Relaxed structures: ScB2

Films of ScB2 with (11-20) faces were cut to different thicknesses. Each has the bulk's composition, and bare surfaces. The in-plane lattice was held at the bulk's, and all atoms relaxed.

The (11-20) surface of ScB2 (P6/mmm), 4.7 Å film, relaxed in PBEsol (GPAW):
9
Lattice="3.4802 0 0 0 5.4128 0 0 0 16.1277" pbc="T T F"
Sc 0 2.706 6.402
B 1.74 0.833 6.648
B 1.74 4.58 6.648
Sc 0 0 8.064
B 1.74 1.834 8.064
B 1.74 3.579 8.064
B 1.74 0.833 9.48
B 1.74 4.58 9.48
Sc 0 2.706 9.726
